Relaxed structures: Hg6Si2O7

In Hg6Si2O7, one Hg atom in 12 (site 2 of 2) was replaced by Zn or Pb. All runs used one cell of 30 atoms, in which the atoms and the lattice relaxed.

Zn substituting for Hg (site 2 of 2) in Hg6Si2O7 (C2/m), 1 in 12, relaxed in PBEsol (VASP) (doubtful):
30
Lattice="0.0273 -7.6169 -0.069 -3.6991 3.7667 -5.6124 8.0673 -3.8948 -5.6101" pbc="T T T"
Hg 2.108 -5.843 -8.96
Hg 2.156 -2.017 -9.036
Hg 4.466 -5.91 -7.99
Hg 4.455 -1.914 -7.923
O 0.487 -4.888 -7.376
O 6.394 -6.345 -7.15
O 6.399 -9.071 -7.126
O 0.534 -2.256 -6.863
O 4.745 -3.892 -6.325
O -0.977 0.044 -6.265
Si 6.577 -7.701 -6.23
Si 0.699 -3.776 -6.208
Hg 6.827 -3.866 -5.883
Zn 0.837 -0.519 -5.948
O 2.201 -3.911 -5.63
Hg 3.231 -7.661 -5.453
Hg -2.425 -3.895 -5.404
Si -2.134 -0.038 -5.083
O 5.487 -7.69 -4.991
Si 3.71 -3.93 -5.035
O -0.344 -3.936 -4.94
O -1.988 -1.455 -4.256
O 3.887 -5.337 -4.196
O 3.882 -2.619 -4.074
O -1.99 1.266 -4.091
Hg -0.052 -5.883 -3.318
Hg -0.104 -1.861 -3.302
Hg 2.286 -1.774 -2.408
Hg 2.305 -5.719 -2.335
O 0.061 -3.774 -0.1

Pb substituting for Hg (site 2 of 2) in Hg6Si2O7 (C2/m), 1 in 12, relaxed in PBEsol (VASP) (doubtful):
30
Lattice="0.0468 -7.6253 -0.0324 -3.7976 3.8106 -5.5003 8.3388 -3.8932 -5.4913" pbc="T T T"
Hg 2.283 -5.848 -8.773
Hg 2.155 -1.962 -8.735
Hg 4.59 -1.925 -7.891
Hg 4.642 -5.854 -7.758
O 6.583 -8.979 -7.072
O 0.557 -2.546 -6.957
O 6.614 -6.266 -6.922
O 0.57 -5.284 -6.788
O -1.239 -0.014 -6.332
O 4.915 -3.851 -6.155
Si 6.817 -7.676 -6.083
Si 0.751 -3.836 -5.984
Hg 7.053 -3.951 -5.69
Hg 3.638 -7.876 -5.53
O 2.284 -3.836 -5.42
Pb 0.814 0.43 -5.426
Hg -2.478 -3.787 -5.262
Si -2.27 -0.015 -5.03
Si 3.835 -3.877 -4.894
O 5.842 -7.748 -4.777
O -0.344 -3.801 -4.74
O -2.055 -1.381 -4.132
O -2.057 1.332 -4.112
O 3.999 -5.264 -4.04
O 4.048 -2.537 -3.959
Hg -0.12 -1.758 -3.193
Hg -0.112 -5.73 -3.039
Hg 2.361 -1.837 -2.41
Hg 2.4 -5.86 -2.322
O 0.028 -3.838 -0.13
